Cd2FeV2O8 (Cmce)

The starting structure is that of Mg2CoV2O8 (Cmce), with Co replaced by Fe, and Mg replaced by Cd.

Method
VASP relaxed the atoms and the lattice in PBE+U, with PBE PAW potentials (O, V_pv, Fe_pv, Cd), a 520 eV cutoff, Gaussian smearing of 0.05 eV, U = 3.25 eV on V d, U = 5.3 eV on Fe d and 4×4×3 k-points along the computed cell's own vectors. r2SCAN was run once at that geometry, with no U, from the same starting spins. The spins are collinear and spin–orbit coupling is left out, so no moment has an orbital part. An atom's moment is the part within a sphere round it, so the atoms' moments needn't add up to the cell's. In a test, such moments on V to Ni lay typically 0.2 to 0.4 μB from measured ordered moments. In a test, a search of spin orders like the one below ended with antiparallel spins for three in four known antiferromagnets, and with parallel ones for seven in eight ferromagnets.

Computing times, on virtual CPUs of a shared server
Method | k-points | Work | Runs | Total CPU time
PBE+U (VASP) | 4×4×3 | 1 cell of 26 atoms, relaxed | 3 | 2.9 h
r2SCAN (VASP) | 4×4×3 | 1 cell of 26 atoms, fixed geometry | 1 | 1.6 h
A total includes any relaxation, mostly from another method's geometry, and further runs for band edges, spin states, other properties or references, whose cells and meshes can differ.

The PBE+U formation energy is against the pure elements, each relaxed by the same method but with no U on V or Fe. It includes the fitted corrections of Wang et al. (2021) that the Materials Project uses: −0.687 eV for each O, −1.700 eV for each V and −2.256 eV for each Fe. In a test on known compounds, such values lay typically 0.05 eV per atom from measured enthalpies, and over 0.18 in one case of ten. It doesn't show whether the crystal is stable against other compounds.

Structure
The crystal is orthorhombic, Cmce (No. 64), with a = 6.491 Å, b = 12.454 Å, c = 8.656 Å. These and the sites are of the conventional cell, and the computed one has 26 atoms.

Element | Site | Position | Spin moment in PBE+U (μB) | Spin moment in r2SCAN (μB)
O | 16g | 0.2201, 0.1101, 0.0130 | 0.00 | 0.02
O | 8f | 0, 0.2358, 0.2260 | 0.00 | 0.00
O | 8f | 0, 0.0017, 0.2620 | 0.01 | 0.04
V | 8f | 0, 0.1140, 0.1261 | 0.06 | 0.04
Fe | 4b | 0, 0, 1/2 | 3.74 | 3.65
Cd | 8e | 1/4, 0.3589, 1/4 | 0.00 | 0.00

Results
Property | Method and value
Net spin moment of the 26-atom cell | PBE+U gives 8.00 μB, r2SCAN gives 8.00 μB
Formation energy | PBE+U gives −1.978 eV/atom
Volume | PBE+U gives 13.46 Å³ per atom

In PBE+U the state given has parallel spins, and a gap at the computed k-points. Its spins started with sizes of 3 μB on V and 5 μB on Fe. The crystal was first relaxed from a start with parallel spins, and one other pattern of signs was then tried at that geometry. The first state is the one given. The other had antiparallel spins that cancel, and lay within 1 meV per atom of Fe of it, above or below. So small a difference leaves the true order open. The relaxation kept the symmetry of the atoms and their starting spins. Any distortions of under 0.02 Å were then averaged out.